Computed properties of In2Ga4PSb5 (P3m1)

The starting structure is that of GaSb (P6_3mc), with 1/3 of the Ga replaced by In and 1/6 of the Sb replaced by P in one ordered arrangement.

Structure relaxed by r2SCAN in our DFT code. Relaxed separately: PBEsol (our DFT code).

Computing times, on virtual CPUs of a shared Intel Xeon server
Method | k-points | One run
r2SCAN (our DFT code) | 7×7×1 | 92 s on 1 CPU
r2SCAN (VASP) | 7×7×1 | not given
PBEsol (our DFT code) | 7×7×1 | 62 s on 1 CPU
r2SCAN+D3(BJ) (our DFT code) | 7×7×1 | 47 s on 1 CPU
PBE0 (VASP) | 4×4×1 | not given
HSE06 (VASP) | 3×3×1 | not given
One run is the wall time to compute the 12-atom cell from scratch, at fixed geometry with those k-points, plus any analysis of its bands, orbitals and charges, which differs between methods. Semilocal runs correct the energies, forces and stresses of HSE06 (VASP) for a coarse k-mesh, and a single run's time leaves them out.

The formation energy's elemental references include orthorhombic P. The hardness isn't simulated, but is estimated as 0.151 times the shear modulus, by Teter's empirical rule. In tests on known covalent crystals, that was typically within 20% of the measured hardness, and at times 50% off. It leaves out the hardening of real samples by alloying, dopants and other defects.

Property | r2SCAN | PBEsol
Formation energy (eV/atom) | −0.182 | −0.060
Bulk modulus (GPa) | n/a | 49
Vickers hardness estimate (GPa) | n/a | 3.8
Shear modulus (GPa) | n/a | 25

The hybrid HSE06 in our DFT code has no result, as its electronic state failed the program's own checks. The hybrid PBE0 in our DFT code has no result, as its electronic state failed the program's own checks.

At 0 K, PBEsol finds no imaginary vibration at the zone centre.

data_In2Ga4PSb5
_symmetry_space_group_name_H-M 'P3m1'
_symmetry_Int_Tables_number 156
_cell_length_a 4.346
_cell_length_b 4.346
_cell_length_c 21.61
_cell_angle_alpha 90
_cell_angle_beta 90
_cell_angle_gamma 120
loop_
_atom_site_label
_atom_site_fract_x
_atom_site_fract_y
_atom_site_fract_z
P1 0.3333 0.6667 0.4635
Ga1 0.6667 0.3333 0.1698
Ga2 0.3333 0.6667 0.0051
Ga3 0.6667 0.3333 0.4931
Ga4 0.3333 0.6667 0.6578
In1 0.3333 0.6667 0.345
In2 0.6667 0.3333 0.833
Sb1 0.6667 0.3333 0.2922
Sb2 0.3333 0.6667 0.1285
Sb3 0.6667 0.3333 0.6171
Sb4 0.6667 0.3333 0.9639
Sb5 0.3333 0.6667 0.7807